Computed properties of ZrTiO2 (P321)

ZrTiO2 was modelled from TiO (P-62m) by replacing 50% of the Ti by Zr in an ordered pattern.

How was it computed?
We optimised the atoms and lattice with plane-wave PBE in VASP, keeping the symmetry. We then ran r2SCAN+rVV10 (VASP) on the result. For comparison we relaxed it with the machine-learned potential MACE-MPA-0.

Computing times, on virtual CPUs of a shared server
Method | k-points | One run
PBE (VASP) | 7×7×5 | 3.6 min on 2 CPUs
r2SCAN+rVV10 (VASP) | 7×7×5 | 4.6 min on 8 CPUs
MACE-MPA-0 | n/a | under 1 s on 1 CPU
One run is the wall time to compute the 12-atom cell from scratch, at fixed geometry with those k-points, plus any analysis of its bands, orbitals and charges, which differs between methods.

The density of states is a broadened average over interpolated bands, and can be 20% or more from the value at the Fermi level itself.

Where are the atoms?
The crystal is trigonal (P321). Its primitive cell in fractional coordinates:
a, b, c = 5.185, 5.185, 6.107 Å; α, β, γ = 90°, 90°, 120°
O 0.5924 0.5924 0
O 0.6098 0.6098 0.5
O 0.4076 0 0
O 0.3902 0 0.5
O 0 0.4076 0
O 0 0.3902 0.5
Zr 0.6667 0.3333 0.2536
Zr 0.3333 0.6667 0.7464
Zr 0 0 0
Ti 0.6667 0.3333 0.748
Ti 0.3333 0.6667 0.252
Ti 0 0 0.5

What does the calculation predict?
Formation energy (eV/atom): PBE gives −2.592, MACE-MPA-0 gives −2.463
Volume per atom (Å³): PBE gives 11.85, MACE-MPA-0 gives 11.79
Density of states within 0.4 eV of E_F (states/eV per atom): PBE gives 0.17, r2SCAN+rVV10 gives 0.13

It has no band gap in PBE, and the states at the Fermi level are mainly Ti d.

What is known of its stability?
At 0 K, MACE-MPA-0 finds it unstable, with imaginary vibration at the zone centre (down to 28i cm⁻¹).